Computed properties of La3Rh2AgIn3 (P-62m)

The starting structure is a calculated one from the Open Quantum Materials Database.

Method
We optimised the atoms and lattice with plane-wave r2SCAN in our DFT code, keeping the symmetry. We then ran the hybrid HSE06 (our DFT code) on the result. For comparison we relaxed it with PBEsol (our DFT code) and the machine-learned potential PET-MAD-S 1.6.

Computing times, on virtual CPUs of a shared Intel Xeon server
Method | k-points | One run
r2SCAN (our DFT code) | 5×5×8 | 2.6 min on 1 CPU
r2SCAN (VASP) | 5×5×8 | not given
PBEsol (our DFT code) | 5×5×8 | 2 min on 1 CPU
r2SCAN+rVV10 (our DFT code) | 5×5×8 | 2.3 min on 1 CPU
HSE06 (our DFT code) | 5×5×8 | 3.1 min on 8 CPUs
PET-MAD-S 1.6 | n/a | under 1 s on 1 CPU
One run is the wall time to compute the 9-atom cell from scratch, at fixed geometry with those k-points, plus any analysis of its bands, orbitals and charges, which differs between methods.

HSE06 tends to make a metal's bands too wide and its moments too large, so a GGA is often nearer to measurement. The density of states is a broadened average over interpolated bands, and can be 20% or more from the value at the Fermi level itself.

Properties
Formation energy (eV/atom): r2SCAN gives −0.714, PBEsol gives −0.636, PET-MAD-S 1.6 gives −0.747
Volume per atom (Å³): r2SCAN gives 23.96, PBEsol gives 23.10, PET-MAD-S 1.6 gives 23.85
Bulk modulus (GPa): PBEsol gives 86, PET-MAD-S 1.6 gives 75
Density of states at E_F (states/eV per atom): r2SCAN gives 0.70, HSE06 gives 0.55, PBEsol gives 0.72
Highest phonon at Γ (cm⁻¹): PBEsol gives 166, PET-MAD-S 1.6 gives 165

It has no band gap in r2SCAN. It has none in HSE06 either.

Stability
At 0 K, PBEsol finds no imaginary vibration at the zone centre.

Structure
The crystal is hexagonal (P-62m). Its primitive cell in extended XYZ format, in Å:
9
Lattice="7.6568 0 0 -3.8284 6.631 0 0 0 4.2473" pbc="T T T"
Rh 0 4.421 2.124
Rh 3.828 2.21 2.124
Ag 0 0 0
In 5.734 0 2.124
In 0.962 1.666 2.124
In -2.867 4.965 2.124
La 3.225 0 0
La 2.216 3.838 0
La -1.613 2.793 0